Crystal record: CoRu3GeSi3 (Pm)

This crystal was built from CoPt3GeSi3 (Pm; itself made from PtSi by substitution) by replacing Pt by Ru.

We optimised the atoms and lattice with plane-wave PBEsol in VASP, keeping the symmetry. We then ran r2SCAN (VASP) on the result. For comparison we relaxed it with the machine-learned potential PET-OMat-S.

Computing times, on virtual CPUs of a shared server
Method | k-points | Work | Runs | Total CPU time
PBEsol (VASP) | 7×10×6 | 4 cells of 8 atoms, relaxed | 31 | 3.3 h
r2SCAN (VASP) | 7×10×6 | 4 cells of 8 atoms, fixed geometry | 15 | 1.7 h
PET-OMat-S | n/a | 4 cells of 8 atoms, relaxed, some with phonons and elastic constants | 301 | 1.5 min
This crystal was computed as one of a series. A total includes any relaxation, mostly from another method's geometry, and further runs for band edges, spin states, other properties or references, whose cells and meshes can differ.

The cell's proportions changed by 28% as it relaxed. The density of states is a broadened average over interpolated bands, and can be 20% or more from the value at the Fermi level itself. The spins were started parallel, and another order may lie lower.

Property | PBEsol | PET-OMat-S | r2SCAN
Formation energy (eV/atom) | −0.505 | −0.443 | n/a
Spin moment per atom (μB) | 0.05 | n/a | 0.10
Volume per atom (Å³) | 13.17 | 13.56 | n/a
Bulk modulus (GPa) | n/a | 196 | n/a
Density of states at E_F (states/eV per atom) | 0.58 | n/a | 0.51

It has no band gap in PBEsol, and the states at the Fermi level are mainly Ru d and Co d.

At 0 K, PET-OMat-S finds no imaginary vibration in a supercell of 16 atoms.

The crystal is monoclinic (Pm). Its primitive cell in POSCAR format:
CoRu3GeSi3
1.0
5.689 0 0.0276
0 2.9432 0
0.0306 0 6.2904
Si Co Ge Ru
3 1 1 3
Direct
0.6987 0 0.058
0.1789 0 0.4369
0.8192 0.5 0.5488
0.9881 0.5 0.2059
0.3077 0.5 0.9546
0.5105 0 0.6889
0.4939 0.5 0.3094
0.003 0 0.7974